Orthorhombic Al2B2N3Sb from first principles

Al2B2N3Sb was built from Ga2B2N3P (Amm2; itself made from BN by substitution) by replacing Ga by Al, then replacing P by Sb.

VASP relaxed the cell in PBEsol, with PBE PAW potentials (B, N, Al, Sb), a 520 eV cutoff, Gaussian smearing of 0.1 eV. A copy was also relaxed with the machine-learned potential PET-OMAD-S.

Computing times, on virtual CPUs of a shared server
Method | k-points | One run
PBEsol (VASP) | 12×8×8 | 2.7 min on 1 CPU
r2SCAN (VASP) | 12×8×8 | 7.4 min on 2 CPUs
PET-OMAD-S | n/a | under 1 s on 1 CPU
One run is the wall time to compute the 8-atom cell from scratch, at fixed geometry with those k-points, plus any analysis of its bands, orbitals and charges, which differs between methods.

An atom moved by 1.1 Å as the cell relaxed, so its bonds may not be those that it was built with. The cell's proportions changed by 33% as it relaxed. A machine-learned potential finds that this structure, once disturbed, distorts and gains at least 179 meV per atom. The density of states is a broadened average over interpolated bands, and can be 20% or more from the value at the Fermi level itself.

data_Al2B2N3Sb
_symmetry_space_group_name_H-M 'Amm2'
_symmetry_Int_Tables_number 38
_cell_length_a 2.908
_cell_length_b 7.669
_cell_length_c 10.205
_cell_angle_alpha 90
_cell_angle_beta 90
_cell_angle_gamma 90
loop_
_atom_site_label
_atom_site_fract_x
_atom_site_fract_y
_atom_site_fract_z
B1 0 0 0.1103
B2 0 0 0.4168
N1 0.5 0 0.1193
N2 0 0.1693 0.3595
Sb1 0.5 0 0.6145
Al1 0.5 0.2167 0.26

Property | Method and value
Formation energy (eV/atom) | PBEsol gives −0.262, PET-OMAD-S gives −0.244
Volume per atom (Å³) | PBEsol gives 14.22, PET-OMAD-S gives 14.15
Density of states at E_F (states/eV per atom) | PBEsol gives 0.17

It has no band gap in PBEsol, and the states at the Fermi level are mainly B p.

At 0 K, PET-OMAD-S finds it unstable, with imaginary vibration at the zone centre (down to 148i cm⁻¹).